Relaxed structures: BaSO4

One point defect at a time was put into BaSO4: O vacancy (site 2 of 3); S vacancy; Ba vacancy. The perfect cell has 48 atoms. Its lattice was held, and the atoms relaxed.

BaSO4 (Pnma), relaxed in r2SCAN:
{"group": "Pnma", "cell": {"a": 8.905, "b": 5.455, "c": 7.176}, "sites": [["Ba", "4c", 0.1846, 0.75, 0.3423], ["O", "4c", 0.0865, 0.25, 0.1058], ["O", "4c", 0.1851, 0.75, 0.9498], ["O", "8d", 0.0807, 0.5291, 0.6886], ["S", "4c", 0.0635, 0.75, 0.8094]]}

BaSO4 (Pnma), relaxed in PBEsol:
{"group": "Pnma", "cell": {"a": 8.845, "b": 5.42, "c": 7.133}, "sites": [["Ba", "4c", 0.185, 0.75, 0.3433], ["O", "4c", 0.089, 0.25, 0.106], ["O", "4c", 0.1859, 0.75, 0.9519], ["O", "8d", 0.081, 0.5265, 0.6873], ["S", "4c", 0.0632, 0.75, 0.8095]]}

BaSO4 (Pnma), relaxed in r2SCAN+D3(BJ):
{"group": "Pnma", "cell": {"a": 8.87, "b": 5.42, "c": 7.141}, "sites": [["Ba", "4c", 0.1841, 0.75, 0.3418], ["O", "4c", 0.0861, 0.25, 0.1048], ["O", "4c", 0.1868, 0.75, 0.9493], ["O", "8d", 0.081, 0.5279, 0.6877], ["S", "4c", 0.0641, 0.75, 0.8091]]}

A neutral O vacancy (site 2 of 3) in BaSO4 (Pnma), 48-atom cell, relaxed in r2SCAN:
47
Lattice="-5.4552 7.1757 0 -5.4552 -7.1757 0 5.4552 0 8.9052" pbc="T T T"
S -6.867 0.445 0.545
S -1.316 0.445 0.545
O -8.064 -0.432 0.712
O -0.119 -0.432 0.712
O -5.651 -0.389 0.77
O -2.532 -0.389 0.77
O -4.091 2.586 0.797
Ba -6.876 -2.878 1.637
Ba -1.307 -2.878 1.637
O -6.93 1.506 1.574
O -1.253 1.506 1.574
O -4.091 -2.174 2.751
Ba -4.091 0.669 2.82
O -4.091 5.014 2.786
Ba -4.091 -6.545 2.867
O -5.296 -4.042 3.694
O -2.886 -4.042 3.694
O -6.875 -0.991 3.662
O -1.308 -0.991 3.662
O -5.295 3.152 3.742
O -2.888 3.152 3.742
S -4.091 -3.173 3.847
S -4.091 4.021 3.886
S -6.84 -0.419 5.016
S -1.342 -0.419 5.016
O -2.584 -6.732 5.214
O -4.091 -2.548 5.173
O -5.628 0.439 5.154
O -2.555 0.439 5.154
O -0.143 0.444 5.214
O -4.091 4.659 5.205
Ba -1.313 -4.251 6.134
O -1.368 -1.451 6.073
Ba -1.414 2.925 6.134
O -1.36 5.724 6.073
Ba -4.091 -0.654 7.221
O -4.091 2.165 7.198
Ba 1.364 -0.727 7.321
O 1.364 2.121 7.296
O -1.386 0.979 8.085
O 4.114 0.979 8.085
O -2.888 -3.152 8.174
O 0.161 4.024 8.174
O 0.154 -3.213 8.294
O 2.573 -3.213 8.294
S 1.364 3.158 8.345
S 1.364 -4.15 8.458

A neutral O vacancy (site 2 of 3) in BaSO4 (Pnma), 48-atom cell, relaxed in PBEsol:
47
Lattice="-5.4197 7.1331 0 -5.4197 -7.1331 0 5.4197 0 8.8447" pbc="T T T"
S -6.831 0.444 0.538
S -1.299 0.444 0.538
O -8.028 -0.444 0.712
O -0.101 -0.444 0.712
O -5.603 -0.388 0.767
O -2.526 -0.388 0.767
O -4.065 2.578 0.82
Ba -6.834 -2.853 1.629
Ba -1.295 -2.853 1.629
O -6.9 1.515 1.567
O -1.229 1.515 1.567
O -4.065 -2.145 2.725
Ba -4.065 -6.502 2.849
Ba -4.065 0.673 2.799
O -4.065 4.998 2.76
O -6.837 -0.983 3.616
O -1.292 -0.983 3.616
O -5.276 -4.027 3.663
O -2.854 -4.027 3.663
O -5.275 3.123 3.715
O -2.855 3.123 3.715
S -4.065 -3.155 3.822
S -4.065 3.997 3.863
S -6.798 -0.417 4.98
S -1.332 -0.417 4.98
O -5.577 0.444 5.119
O -2.552 0.444 5.119
O -2.582 -6.682 5.186
O -4.065 -2.536 5.16
O -0.128 0.452 5.186
O -4.065 4.631 5.192
O -1.359 -1.458 6.039
O -1.351 5.675 6.039
Ba -1.3 -4.232 6.098
Ba -1.41 2.901 6.098
O -4.065 2.145 7.13
Ba -4.065 -0.655 7.167
O 1.355 2.087 7.249
Ba 1.355 -0.731 7.271
O -1.389 0.97 8.007
O 4.099 0.97 8.007
O -2.855 -3.126 8.115
O 0.146 4.007 8.115
O 0.14 -3.186 8.239
O 2.57 -3.186 8.239
S 1.355 3.137 8.295
S 1.355 -4.13 8.403

A neutral O vacancy (site 2 of 3) in BaSO4 (Pnma), 48-atom cell, relaxed in r2SCAN+D3(BJ):
47
Lattice="-5.4197 7.1413 0 -5.4197 -7.1413 0 5.4197 0 8.8704" pbc="T T T"
S -6.819 0.441 0.546
S -1.311 0.441 0.546
O -8.017 -0.434 0.708
O -0.113 -0.434 0.708
O -5.606 -0.397 0.768
O -2.523 -0.397 0.768
O -4.065 2.567 0.789
Ba -6.831 -2.866 1.629
Ba -1.298 -2.866 1.629
O -6.88 1.496 1.579
O -1.249 1.496 1.579
O -4.065 -2.168 2.725
Ba -4.065 0.663 2.813
O -4.065 4.991 2.768
Ba -4.065 -6.509 2.852
O -6.826 -0.991 3.649
O -1.304 -0.991 3.649
O -5.269 -4.027 3.681
O -2.861 -4.027 3.681
O -5.267 3.131 3.725
O -2.862 3.131 3.725
S -4.065 -3.159 3.828
S -4.065 3.999 3.868
S -6.796 -0.414 5
S -1.334 -0.414 5
O -5.585 0.446 5.137
O -2.544 0.446 5.137
O -2.575 -6.693 5.193
O -4.065 -2.525 5.15
O -0.134 0.448 5.193
O -4.065 4.636 5.187
Ba -1.307 -4.227 6.105
O -1.358 -1.441 6.061
Ba -1.403 2.914 6.105
O -1.352 5.701 6.061
Ba -4.065 -0.65 7.196
O -4.065 2.15 7.165
Ba 1.355 -0.723 7.295
O 1.355 2.115 7.251
O -2.863 -3.129 8.14
O -1.37 0.98 8.054
O 4.08 0.98 8.054
O 0.153 4.012 8.14
O 0.147 -3.197 8.264
O 2.563 -3.197 8.264
S 1.355 3.145 8.306
S 1.355 -4.134 8.427

A neutral S vacancy in BaSO4 (Pnma), 48-atom cell, spin-polarized, relaxed in r2SCAN:
47
Lattice="-5.4552 7.1757 0 -5.4552 -7.1757 0 5.4552 0 8.9052" pbc="T T T"
S -6.791 0.417 0.543
S -1.392 0.417 0.543
O -4.091 2.669 0.559
O -5.602 -0.466 0.725
O -2.581 -0.466 0.725
O -8.012 -0.425 0.72
O -0.171 -0.425 0.72
O -4.091 -4.63 0.782
Ba -6.877 -2.928 1.625
Ba -1.306 -2.928 1.625
O -6.766 1.454 1.597
O -1.417 1.454 1.597
Ba -4.091 -6.519 2.809
O -4.091 -2.141 2.797
Ba -4.091 0.659 2.819
O -4.091 5.009 2.816
O -5.298 -4.032 3.702
O -2.885 -4.032 3.702
O -6.851 -1.006 3.679
O -1.332 -1.006 3.679
O -5.296 3.14 3.753
O -2.886 3.14 3.753
S -4.091 -3.166 3.86
S -4.091 4.008 3.908
S -6.83 -0.417 5.024
S -1.353 -0.417 5.024
O -2.579 -6.725 5.202
O -4.091 -2.578 5.207
O -5.621 0.443 5.175
O -2.561 0.443 5.175
O -0.148 0.451 5.202
O -4.091 4.627 5.237
Ba -1.427 -4.237 6.136
O -1.361 -1.44 6.094
Ba -1.3 2.939 6.136
O -1.366 5.736 6.094
Ba -4.091 -0.717 7.262
Ba 1.364 -0.658 7.287
O -4.091 2.132 7.273
O 1.364 2.345 7.44
O -1.326 0.979 8.093
O 4.053 0.979 8.093
O -3.038 -3.21 8.232
O 0.158 -3.16 8.191
O 2.57 -3.16 8.191
O 0.311 3.966 8.232
S 1.364 -4.031 8.348

A neutral S vacancy in BaSO4 (Pnma), 48-atom cell, spin-polarized, relaxed in PBEsol:
47
Lattice="-5.4197 7.1331 0 -5.4197 -7.1331 0 5.4197 0 8.8447" pbc="T T T"
S -6.741 0.414 0.531
S -1.388 0.414 0.531
O -4.065 2.698 0.607
O -5.552 -0.48 0.722
O -2.578 -0.48 0.722
O -7.974 -0.426 0.707
O -0.156 -0.426 0.707
O -4.065 -4.598 0.801
Ba -6.846 -2.905 1.613
Ba -1.284 -2.905 1.613
O -6.714 1.459 1.587
O -1.415 1.459 1.587
Ba -4.065 -6.477 2.784
O -4.065 -2.093 2.812
Ba -4.065 0.683 2.782
O -4.065 4.992 2.781
O -6.827 -0.997 3.627
O -1.302 -0.997 3.627
O -5.278 -4.021 3.662
O -2.852 -4.021 3.662
O -5.276 3.118 3.73
O -2.853 3.118 3.73
S -4.065 -3.156 3.845
S -4.065 3.991 3.885
S -6.789 -0.414 4.981
S -1.341 -0.414 4.981
O -5.57 0.446 5.127
O -2.559 0.446 5.127
O -2.577 -6.672 5.174
O -4.065 -2.617 5.223
O -0.133 0.461 5.174
O -4.065 4.616 5.217
Ba -1.436 -4.215 6.1
O -1.357 -1.446 6.054
Ba -1.274 2.918 6.1
O -1.353 5.687 6.054
Ba -4.065 -0.719 7.198
Ba 1.355 -0.663 7.234
O -4.065 2.097 7.221
O 1.355 2.309 7.438
O -1.302 0.971 8.01
O 4.012 0.971 8.01
O 0.142 -3.137 8.129
O 2.568 -3.137 8.129
O -3.023 -3.19 8.177
O 0.313 3.943 8.177
S 1.355 -4.011 8.293

A neutral S vacancy in BaSO4 (Pnma), 48-atom cell, spin-polarized, relaxed in r2SCAN+D3(BJ):
47
Lattice="-5.4197 7.1413 0 -5.4197 -7.1413 0 5.4197 0 8.8704" pbc="T T T"
S -6.75 0.413 0.546
S -1.38 0.413 0.546
O -4.065 2.631 0.548
O -5.561 -0.468 0.725
O -2.569 -0.468 0.725
O -7.967 -0.432 0.719
O -0.162 -0.432 0.719
O -4.065 -4.612 0.775
Ba -6.828 -2.917 1.615
Ba -1.301 -2.917 1.615
O -6.727 1.443 1.606
O -1.402 1.443 1.606
Ba -4.065 -6.49 2.801
O -4.065 -2.135 2.771
Ba -4.065 0.655 2.812
O -4.065 4.982 2.791
O -5.27 -4.019 3.686
O -2.86 -4.019 3.686
O -6.803 -1.008 3.668
O -1.327 -1.008 3.668
O -5.268 3.12 3.738
O -2.861 3.12 3.738
S -4.065 -3.153 3.84
S -4.065 3.989 3.889
S -6.783 -0.412 5.009
S -1.346 -0.412 5.009
O -2.568 -6.686 5.18
O -4.065 -2.558 5.183
O -5.577 0.448 5.157
O -2.552 0.448 5.157
O -0.142 0.455 5.18
O -4.065 4.615 5.213
Ba -1.417 -4.212 6.108
O -1.353 -1.428 6.084
Ba -1.293 2.929 6.108
O -1.357 5.713 6.084
Ba -4.065 -0.711 7.237
O -4.065 2.128 7.23
Ba 1.355 -0.643 7.262
O 1.355 2.33 7.393
O -1.321 0.982 8.065
O 4.031 0.982 8.065
O -3.017 -3.198 8.201
O 0.15 -3.136 8.157
O 2.56 -3.136 8.157
O 0.307 3.943 8.201
S 1.355 -4.006 8.309

A neutral Ba vacancy in BaSO4 (Pnma), 48-atom cell, spin-polarized, relaxed in r2SCAN:
47
Lattice="-5.4552 7.1757 0 -5.4552 -7.1757 0 5.4552 0 8.9052" pbc="T T T"
S -6.755 0.398 0.511
S -1.428 0.398 0.511
O -5.55 -0.464 0.676
O -2.633 -0.464 0.676
O -4.091 -4.44 0.832
O -7.951 -0.428 0.76
O -0.232 -0.428 0.76
O -4.091 2.524 0.769
O -6.671 1.492 1.499
O -1.512 1.492 1.499
Ba -6.789 -2.912 1.688
Ba -1.393 -2.912 1.688
O -4.091 -2.134 2.842
Ba -4.091 0.641 2.825
O -4.091 4.937 2.778
O -6.657 -0.997 3.659
O -1.526 -0.997 3.659
O -5.3 3.081 3.734
O -2.882 3.081 3.734
O -5.313 -3.933 3.863
O -2.869 -3.933 3.863
S -4.091 -3.114 3.947
S -4.091 3.958 3.862
S -6.727 -0.428 5.007
S -1.456 -0.428 5.007
O -2.488 -6.792 5.194
O -5.54 0.449 5.226
O -2.642 0.449 5.226
O -0.24 0.383 5.194
O -4.091 4.551 5.212
O -4.091 -2.455 5.282
O -1.468 -1.496 6.044
O -1.26 5.68 6.044
Ba -1.306 -4.297 6.101
Ba -1.421 2.879 6.101
Ba 1.364 -0.665 7.16
O -4.091 2.169 7.344
O 1.364 2.161 7.252
Ba -4.091 -0.601 7.381
O -1.342 0.918 8.037
O 4.069 0.918 8.037
O 0.154 -3.083 8.143
O 2.574 -3.083 8.143
O -2.884 -3.16 8.214
O 0.156 4.016 8.214
S 1.364 3.156 8.344
S 1.364 -3.934 8.373

A neutral Ba vacancy in BaSO4 (Pnma), 48-atom cell, spin-polarized, relaxed in PBEsol:
47
Lattice="-5.4197 7.1331 0 -5.4197 -7.1331 0 5.4197 0 8.8447" pbc="T T T"
S -6.714 0.392 0.504
S -1.415 0.392 0.504
O -5.499 -0.473 0.673
O -2.63 -0.473 0.673
O -7.912 -0.446 0.75
O -0.217 -0.446 0.75
O -4.065 -4.4 0.849
O -4.065 2.517 0.792
O -6.629 1.495 1.489
O -1.5 1.495 1.489
Ba -6.74 -2.892 1.679
Ba -1.389 -2.892 1.679
O -4.065 4.915 2.746
O -4.065 -2.096 2.828
Ba -4.065 0.642 2.798
O -6.622 -0.981 3.611
O -1.508 -0.981 3.611
O -5.28 3.052 3.71
O -2.849 3.052 3.71
O -5.295 -3.912 3.832
O -2.835 -3.912 3.832
S -4.065 3.932 3.838
S -4.065 -3.092 3.935
S -6.689 -0.424 4.973
S -1.44 -0.424 4.973
O -2.488 -6.736 5.164
O -0.222 0.397 5.164
O -5.493 0.453 5.195
O -2.637 0.453 5.195
O -4.065 4.529 5.194
O -4.065 -2.443 5.279
O -1.449 -1.503 6.007
O -1.261 5.63 6.007
Ba -1.309 -4.275 6.061
Ba -1.4 2.858 6.061
Ba 1.355 -0.663 7.116
O 1.355 2.13 7.204
Ba -4.065 -0.607 7.326
O -4.065 2.141 7.292
O -1.336 0.904 7.957
O 4.046 0.904 7.957
O 0.139 -3.054 8.079
O 2.571 -3.054 8.079
O -2.85 -3.132 8.156
O 0.14 4.001 8.156
S 1.355 -3.907 8.317
S 1.355 3.138 8.295

A neutral Ba vacancy in BaSO4 (Pnma), 48-atom cell, spin-polarized, relaxed in r2SCAN+D3(BJ):
47
Lattice="-5.4197 7.1413 0 -5.4197 -7.1413 0 5.4197 0 8.8704" pbc="T T T"
S -6.728 0.397 0.526
S -1.402 0.397 0.526
O -5.52 -0.464 0.679
O -2.609 -0.464 0.679
O -4.065 -4.46 0.811
O -7.92 -0.434 0.768
O -0.209 -0.434 0.768
O -4.065 2.528 0.772
O -6.642 1.479 1.524
O -1.487 1.479 1.524
Ba -6.75 -2.904 1.672
Ba -1.379 -2.904 1.672
O -4.065 -2.137 2.809
Ba -4.065 0.636 2.812
O -4.065 4.93 2.771
O -6.624 -1.006 3.646
O -1.506 -1.006 3.646
O -5.272 3.071 3.72
O -2.858 3.071 3.72
O -5.285 -3.937 3.829
O -2.845 -3.937 3.829
S -4.065 -3.116 3.915
S -4.065 3.946 3.851
S -6.696 -0.423 4.986
S -1.434 -0.423 4.986
O -2.491 -6.751 5.163
O -4.065 -2.457 5.248
O -0.219 0.391 5.163
O -5.509 0.453 5.199
O -2.621 0.453 5.199
O -4.065 4.539 5.2
O -1.444 -1.48 6.034
O -1.266 5.661 6.034
Ba -1.312 -4.271 6.075
Ba -1.398 2.871 6.075
Ba 1.355 -0.656 7.148
O 1.355 2.151 7.223
Ba -4.065 -0.595 7.348
O -4.065 2.168 7.279
O -1.353 0.928 8.022
O 4.062 0.928 8.022
O 0.147 -3.068 8.117
O 2.563 -3.068 8.117
O -2.859 -3.13 8.173
O 0.149 4.011 8.173
S 1.355 -3.923 8.329
S 1.355 3.151 8.31
